Relaxed structures: TiRu

The amount of Cu in TiRu was varied, by putting it in place of one Ti atom in cells of 32, 16 and 8 atoms. In each cell the atoms and the lattice relaxed.

Cu substituting for Ti in TiRu (Pm-3m), 6.25% Cu, relaxed in r2SCAN (our DFT code):
{"group": "Fm-3m", "cell": {"a": 12.234}, "sites": [["Cu", "4a", 0, 0, 0], ["Ru", "32f", 0.1243, 0.1243, 0.3757], ["Ru", "32f", 0.1271, 0.1271, 0.1271], ["Ti", "4b", 0, 0, 0.5], ["Ti", "8c", 0.25, 0.25, 0.25], ["Ti", "24d", 0, 0.25, 0.25], ["Ti", "24e", 0, 0, 0.2433]]}

Cu substituting for Ti in TiRu (Pm-3m), 6.25% Cu, relaxed in PBEsol (our DFT code):
{"group": "Fm-3m", "cell": {"a": 12.156}, "sites": [["Cu", "4a", 0, 0, 0], ["Ru", "32f", 0.1243, 0.1243, 0.3757], ["Ru", "32f", 0.127, 0.127, 0.127], ["Ti", "4b", 0, 0, 0.5], ["Ti", "8c", 0.25, 0.25, 0.25], ["Ti", "24d", 0, 0.25, 0.25], ["Ti", "24e", 0, 0, 0.2434]]}

Cu substituting for Ti in TiRu (Pm-3m), 6.25% Cu, relaxed in HSE06 (our DFT code):
{"group": "Fm-3m", "cell": {"a": 12.189}, "sites": [["Cu", "4a", 0, 0, 0], ["Ru", "32f", 0.1243, 0.1243, 0.3757], ["Ru", "32f", 0.1274, 0.1274, 0.1274], ["Ti", "4b", 0, 0, 0.5], ["Ti", "8c", 0.25, 0.25, 0.25], ["Ti", "24d", 0, 0.25, 0.25], ["Ti", "24e", 0, 0, 0.2434]]}

Cu substituting for Ti in TiRu (Pm-3m), 12.5% Cu, relaxed in r2SCAN (our DFT code):
{"group": "Pm-3m", "cell": {"a": 6.1}, "sites": [["Cu", "1a", 0, 0, 0], ["Ru", "8g", 0.2513, 0.2513, 0.2513], ["Ti", "1b", 0.5, 0.5, 0.5], ["Ti", "3c", 0, 0.5, 0.5], ["Ti", "3d", 0, 0, 0.5]]}

Cu substituting for Ti in TiRu (Pm-3m), 12.5% Cu, relaxed in PBEsol (our DFT code):
{"group": "Pm-3m", "cell": {"a": 6.062}, "sites": [["Cu", "1a", 0, 0, 0], ["Ru", "8g", 0.2513, 0.2513, 0.2513], ["Ti", "1b", 0.5, 0.5, 0.5], ["Ti", "3c", 0, 0.5, 0.5], ["Ti", "3d", 0, 0, 0.5]]}

Cu substituting for Ti in TiRu (Pm-3m), 12.5% Cu, relaxed in HSE06 (our DFT code):
{"group": "Pm-3m", "cell": {"a": 6.079}, "sites": [["Cu", "1a", 0, 0, 0], ["Ru", "8g", 0.2521, 0.2521, 0.2521], ["Ti", "1b", 0.5, 0.5, 0.5], ["Ti", "3c", 0, 0.5, 0.5], ["Ti", "3d", 0, 0, 0.5]]}

Cu substituting for Ti in TiRu (Pm-3m), 25% Cu, relaxed in r2SCAN (our DFT code):
{"group": "Im-3m", "cell": {"a": 6.056}, "sites": [["Cu", "2a", 0, 0, 0], ["Ru", "8c", 0.25, 0.25, 0.25], ["Ti", "6b", 0, 0, 0.5]]}

Cu substituting for Ti in TiRu (Pm-3m), 25% Cu, relaxed in PBEsol (our DFT code):
{"group": "Im-3m", "cell": {"a": 6.021}, "sites": [["Cu", "2a", 0, 0, 0], ["Ru", "8c", 0.25, 0.25, 0.25], ["Ti", "6b", 0, 0, 0.5]]}

Cu substituting for Ti in TiRu (Pm-3m), 25% Cu, relaxed in LDA (GPAW):
{"group": "Im-3m", "cell": {"a": 5.971}, "sites": [["Cu", "2a", 0, 0, 0], ["Ru", "8c", 0.25, 0.25, 0.25], ["Ti", "6b", 0, 0, 0.5]]}

Cu substituting for Ti in TiRu (Pm-3m), 25% Cu, relaxed in MS2 (GPAW):
{"group": "Im-3m", "cell": {"a": 6.05}, "sites": [["Cu", "2a", 0, 0, 0], ["Ru", "8c", 0.25, 0.25, 0.25], ["Ti", "6b", 0, 0, 0.5]]}

Cu substituting for Ti in TiRu (Pm-3m), 25% Cu, relaxed in HSE06 (our DFT code):
{"group": "Im-3m", "cell": {"a": 6.038}, "sites": [["Cu", "2a", 0, 0, 0], ["Ru", "8c", 0.25, 0.25, 0.25], ["Ti", "6b", 0, 0, 0.5]]}
